Relaxed structures: Pb4Se3Te

The Se and Te atoms of Pb4Se3Te were arranged in different patterns on the sites that they share. All patterns used one cell of 16 atoms with 8 of these sites, and the atoms and the lattice relaxed.

Pb4Se3Te (Cm), relaxed in PBEsol (VASP) (doubtful: the cells may differ in a second way, such as a distortion that only some of them made, so their differences needn't come from the stated change):
{"group": "Cm", "cell": {"a": 8.771, "b": 12.368, "c": 6.208, "beta": 134.92}, "sites": [["Pb", "2a", 0.0078, 0, 0.0071], ["Pb", "2a", 0.4961, 0, 0.0059], ["Pb", "4b", 0.0093, 0.2582, 0.5211], ["Se", "2a", 0.495, 0, 0.4932], ["Se", "4b", 0.4953, 0.25, 0.9941], ["Te", "2a", 0.4918, 0.5, 0.4873]]}

Pb4Se3Te (Cm), relaxed in r2SCAN (VASP) (doubtful: the cells may differ in a second way, such as a distortion that only some of them made, so their differences needn't come from the stated change):
{"group": "Cm", "cell": {"a": 8.876, "b": 12.521, "c": 6.314, "beta": 134.63}, "sites": [["Pb", "2a", 0.0176, 0.5, 0.0135], ["Pb", "2a", 0.4988, 0.5, 0.013], ["Pb", "4b", 0.0195, 0.2419, 0.5356], ["Se", "2a", 0.4912, 0.5, 0.4798], ["Se", "4b", 0.4927, 0.25, 0.9829], ["Te", "2a", 0.4918, 0, 0.4809]]}

Pb4Se3Te (P2/c), relaxed in PBEsol (VASP):
{"group": "P2/c", "cell": {"a": 7.582, "b": 8.757, "c": 7.583, "beta": 109.47}, "sites": [["Pb", "4g", 0.2365, 0.3686, 0.0008], ["Pb", "4g", 0.2474, 0.1187, 0.493], ["Se", "2e", 0, 0.1238, 0.75], ["Se", "2e", 0, 0.3749, 0.25], ["Se", "2f", 0.5, 0.124, 0.25], ["Te", "2f", 0.5, 0.3756, 0.75]]}

Pb4Se3Te (P2/c), relaxed in r2SCAN (VASP):
{"group": "P2/c", "cell": {"a": 7.677, "b": 8.872, "c": 7.681, "beta": 109.48}, "sites": [["Pb", "4g", 0.2369, 0.3683, 0.0014], ["Pb", "4g", 0.2476, 0.1188, 0.4923], ["Se", "2e", 0, 0.1238, 0.75], ["Se", "2e", 0, 0.374, 0.25], ["Se", "2f", 0.5, 0.1241, 0.25], ["Te", "2f", 0.5, 0.3752, 0.75]]}

Pb4Se3Te (Cmmm), relaxed in PBEsol (VASP):
{"group": "Cmmm", "cell": {"a": 8.753, "b": 12.381, "c": 4.378}, "sites": [["Pb", "4g", 0.239, 0, 0], ["Pb", "4j", 0, 0.2448, 0.5], ["Se", "2d", 0, 0, 0.5], ["Se", "4e", 0.25, 0.25, 0], ["Te", "2c", 0, 0.5, 0.5]]}

Pb4Se3Te (Pmmm), relaxed in PBEsol (VASP):
{"group": "Pmmm", "cell": {"a": 4.375, "b": 6.203, "c": 8.753}, "sites": [["Pb", "1a", 0, 0, 0], ["Pb", "1c", 0, 0, 0.5], ["Pb", "2t", 0.5, 0.5, 0.2626], ["Se", "1g", 0, 0.5, 0.5], ["Se", "2s", 0.5, 0, 0.2512], ["Te", "1e", 0, 0.5, 0]]}
